Crystal record: CsNaI2 (P4/nmm)

This crystal was built from CsLiI2 (P4/nmm) by replacing Li by Na.

HSE06: hybrid DFT (our DFT code), gave the structure
r2SCAN: meta-GGA DFT (our DFT code), relaxed for itself
PET-MAD-S 1.6: machine-learned potential, relaxed for itself
MS0: meta-GGA DFT (VASP), relaxed for itself

Computing times, on virtual CPUs of a shared AMD EPYC server
Method | k-points | One run
HSE06 (our DFT code) | 5×5×3 | 64 s on 4 CPUs
r2SCAN (our DFT code) | 5×5×3 | 60 s on 1 CPU
MS0 (VASP) | 5×5×3 | not given
r2SCAN+D4 (our DFT code) | 5×5×3 | 31 s on 1 CPU
DD-r2SCANH (our DFT code) | 3×3×2 | 2.1 min on 2 CPUs
PET-MAD-S 1.6 | n/a | under 1 s on 1 CPU
One run is the wall time to compute the 8-atom cell from scratch, at fixed geometry with those k-points, plus any analysis of its bands, orbitals and charges, which differs between methods. One run of DD-r2SCANH (our DFT code) leaves out the run for its permittivity.

A machine-learned potential finds that this structure, once disturbed, distorts and gains at least 23 meV per atom. Spin-orbit coupling is left out of the properties listed below, though the crystal holds I. The formation energy's elemental references include the I2 molecule. MS0 is the first meta-GGA “made simple”. MS0 typically makes a semiconductor's gap 0.6 eV too narrow.

The crystal is tetragonal (P4/nmm). Its primitive cell in POSCAR format:
CsNaI2
1.0
5.8917 0 0
0 5.8917 0
0 0 11.3438
Na I Cs
2 4 2
Direct
0.5 0 0.9106
0 0.5 0.0894
0 0 0
0.5 0.5 0
0.5 0 0.6457
0 0.5 0.3543
0.5 0 0.3093
0 0.5 0.6907

Property | HSE06 | r2SCAN | PET-MAD-S 1.6 | MS0
Band gap (eV) | 4.30 | 4.13 | n/a | 4.28
Formation energy (eV/atom) | −1.579 | −1.708 | −1.714 | −1.595
Volume per atom (Å³) | 49.22 | 48.09 | 47.33 | 48.67
Harmonic-mean electron mass (m_e) | n/a | 0.341 | n/a | 0.358
Harmonic-mean hole mass (m_e) | n/a | 0.95 | n/a | 1.00
Highest TO phonon at Γ (cm⁻¹) | 174 | 184 | 186 | n/a

In HSE06 the gap is indirect. The hybrid DD-r2SCANH in our DFT code disagrees on the band gap, giving 5.95 eV.

At 0 K, HSE06 finds no imaginary vibration at the zone centre, though PBEsol in our DFT code finds it unstable against strain.